Relaxed structures: Ti3SiO

In Ti3SiO, one O atom in 6 was replaced by N, F or Br. All runs used one cell of 30 atoms, in which the atoms and the lattice relaxed.

Ti3SiO (Cmcm), relaxed in r2SCAN+D3(BJ):
{"group": "Cmcm", "cell": {"a": 3.118, "b": 10.31, "c": 7.922}, "sites": [["O", "4a", 0, 0, 0], ["Si", "4c", 0, 0.2583, 0.75], ["Ti", "4c", 0, 0.0495, 0.25], ["Ti", "8f", 0, 0.3619, 0.0508]]}

N substituting for O in Ti3SiO (Cmcm), 1 in 6, relaxed in r2SCAN:
{"group": "C2/m", "cell": {"a": 10.329, "b": 9.456, "c": 7.962, "beta": 90.09}, "sites": [["N", "2a", 0, 0, 0], ["O", "2c", 0, 0, 0.5], ["O", "4g", 0, 0.3334, 0], ["O", "4h", 0, 0.3332, 0.5], ["Si", "4i", 0.2419, 0.5, 0.7496], ["Si", "8j", 0.243, 0.1675, 0.7503], ["Ti", "4i", 0.051, 0, 0.7512], ["Ti", "4i", 0.1363, 0.5, 0.051], ["Ti", "4i", 0.1376, 0.5, 0.4491], ["Ti", "8j", 0.0501, 0.333, 0.7498], ["Ti", "8j", 0.1342, 0.1639, 0.0507], ["Ti", "8j", 0.1375, 0.1664, 0.4496]]}

N substituting for O in Ti3SiO (Cmcm), 1 in 6, relaxed in PBEsol:
{"group": "C2/m", "cell": {"a": 10.216, "b": 9.395, "c": 7.94, "beta": 90.07}, "sites": [["N", "2a", 0, 0, 0], ["O", "2c", 0, 0, 0.5], ["O", "4g", 0, 0.333, 0], ["O", "4h", 0, 0.3332, 0.5], ["Si", "4i", 0.2438, 0.5, 0.7497], ["Si", "8j", 0.2447, 0.1674, 0.7502], ["Ti", "4i", 0.0503, 0, 0.7513], ["Ti", "4i", 0.1348, 0.5, 0.0498], ["Ti", "4i", 0.136, 0.5, 0.4505], ["Ti", "8j", 0.0494, 0.3331, 0.7498], ["Ti", "8j", 0.1332, 0.1642, 0.0494], ["Ti", "8j", 0.1359, 0.1664, 0.4508]]}

N substituting for O in Ti3SiO (Cmcm), 1 in 6, relaxed in r2SCAN+D3(BJ):
{"group": "C2/m", "cell": {"a": 10.271, "b": 9.385, "c": 7.931, "beta": 90.09}, "sites": [["N", "2a", 0, 0, 0], ["O", "2c", 0, 0, 0.5], ["O", "4g", 0, 0.3334, 0], ["O", "4h", 0, 0.3332, 0.5], ["Si", "4i", 0.242, 0.5, 0.7496], ["Si", "8j", 0.2431, 0.1675, 0.7503], ["Ti", "4i", 0.0506, 0, 0.7511], ["Ti", "4i", 0.1364, 0.5, 0.0508], ["Ti", "4i", 0.1376, 0.5, 0.4493], ["Ti", "8j", 0.0497, 0.333, 0.7498], ["Ti", "8j", 0.1345, 0.164, 0.0505], ["Ti", "8j", 0.1376, 0.1664, 0.4498]]}

F substituting for O in Ti3SiO (Cmcm), 1 in 6, relaxed in r2SCAN:
{"group": "C2/m", "cell": {"a": 10.339, "b": 9.54, "c": 7.962, "beta": 90.14}, "sites": [["F", "2a", 0, 0, 0], ["O", "2c", 0, 0, 0.5], ["O", "4g", 0, 0.3336, 0], ["O", "4h", 0, 0.3337, 0.5], ["Si", "4i", 0.2448, 0.5, 0.2476], ["Si", "8j", 0.2398, 0.1642, 0.2521], ["Ti", "4i", 0.0499, 0, 0.2572], ["Ti", "4i", 0.1382, 0.5, 0.5505], ["Ti", "4i", 0.1382, 0.5, 0.9472], ["Ti", "8j", 0.052, 0.3345, 0.2502], ["Ti", "8j", 0.1387, 0.168, 0.5515], ["Ti", "8j", 0.1434, 0.1768, 0.9478]]}

F substituting for O in Ti3SiO (Cmcm), 1 in 6, relaxed in PBEsol:
{"group": "C2/m", "cell": {"a": 10.212, "b": 9.482, "c": 7.942, "beta": 90.25}, "sites": [["F", "2a", 0, 0, 0], ["O", "2c", 0, 0, 0.5], ["O", "4g", 0, 0.3338, 0], ["O", "4h", 0, 0.3337, 0.5], ["Si", "4i", 0.2468, 0.5, 0.2475], ["Si", "8j", 0.2418, 0.1639, 0.252], ["Ti", "4i", 0.0485, 0, 0.2568], ["Ti", "4i", 0.1364, 0.5, 0.5489], ["Ti", "4i", 0.1366, 0.5, 0.9486], ["Ti", "8j", 0.0513, 0.3344, 0.2501], ["Ti", "8j", 0.1369, 0.1679, 0.55], ["Ti", "8j", 0.1423, 0.1771, 0.949]]}

F substituting for O in Ti3SiO (Cmcm), 1 in 6, relaxed in r2SCAN+D3(BJ):
{"group": "C2/m", "cell": {"a": 10.279, "b": 9.466, "c": 7.931, "beta": 90.13}, "sites": [["F", "2a", 0, 0, 0], ["O", "2c", 0, 0, 0.5], ["O", "4g", 0, 0.3337, 0], ["O", "4h", 0, 0.3337, 0.5], ["Si", "4i", 0.2448, 0.5, 0.2478], ["Si", "8j", 0.2402, 0.1643, 0.252], ["Ti", "4i", 0.0497, 0, 0.2568], ["Ti", "4i", 0.1382, 0.5, 0.5503], ["Ti", "4i", 0.1383, 0.5, 0.9475], ["Ti", "8j", 0.0517, 0.3344, 0.2502], ["Ti", "8j", 0.1386, 0.1679, 0.5512], ["Ti", "8j", 0.1432, 0.1762, 0.948]]}

Br substituting for O in Ti3SiO (Cmcm), 1 in 6, relaxed in r2SCAN:
{"group": "C2/m", "cell": {"a": 10.489, "b": 9.687, "c": 8.059, "beta": 90.12}, "sites": [["Br", "2a", 0, 0, 0], ["O", "2c", 0, 0, 0.5], ["O", "4g", 0, 0.3361, 0], ["O", "4h", 0, 0.3347, 0.5], ["Si", "4i", 0.2415, 0.5, 0.249], ["Si", "8j", 0.2407, 0.1646, 0.2564], ["Ti", "4i", 0.0613, 0, 0.2758], ["Ti", "4i", 0.1368, 0.5, 0.9456], ["Ti", "4i", 0.1375, 0.5, 0.5498], ["Ti", "8j", 0.0525, 0.3352, 0.2506], ["Ti", "8j", 0.1396, 0.1694, 0.5539], ["Ti", "8j", 0.1492, 0.183, 0.9453]]}

Br substituting for O in Ti3SiO (Cmcm), 1 in 6, relaxed in PBEsol:
{"group": "C2/m", "cell": {"a": 10.336, "b": 9.644, "c": 8.035, "beta": 90.21}, "sites": [["Br", "2a", 0, 0, 0], ["O", "2c", 0, 0, 0.5], ["O", "4g", 0, 0.3366, 0], ["O", "4h", 0, 0.3345, 0.5], ["Si", "4i", 0.2442, 0.5, 0.2484], ["Si", "8j", 0.2431, 0.1645, 0.2564], ["Ti", "4i", 0.0611, 0, 0.2753], ["Ti", "4i", 0.1353, 0.5, 0.9469], ["Ti", "4i", 0.1354, 0.5, 0.5481], ["Ti", "8j", 0.0521, 0.3352, 0.2504], ["Ti", "8j", 0.1371, 0.1691, 0.5524], ["Ti", "8j", 0.1476, 0.1836, 0.947]]}

Br substituting for O in Ti3SiO (Cmcm), 1 in 6, relaxed in r2SCAN+D3(BJ):
{"group": "C2/m", "cell": {"a": 10.419, "b": 9.62, "c": 8.028, "beta": 90.13}, "sites": [["Br", "2a", 0, 0, 0], ["O", "2c", 0, 0, 0.5], ["O", "4g", 0, 0.3361, 0], ["O", "4h", 0, 0.3345, 0.5], ["Si", "4i", 0.2417, 0.5, 0.2489], ["Si", "8j", 0.241, 0.1646, 0.2564], ["Ti", "4i", 0.0609, 0, 0.2754], ["Ti", "4i", 0.1369, 0.5, 0.9458], ["Ti", "4i", 0.1375, 0.5, 0.5495], ["Ti", "8j", 0.0523, 0.3351, 0.2505], ["Ti", "8j", 0.1394, 0.1692, 0.5537], ["Ti", "8j", 0.1491, 0.1828, 0.9454]]}
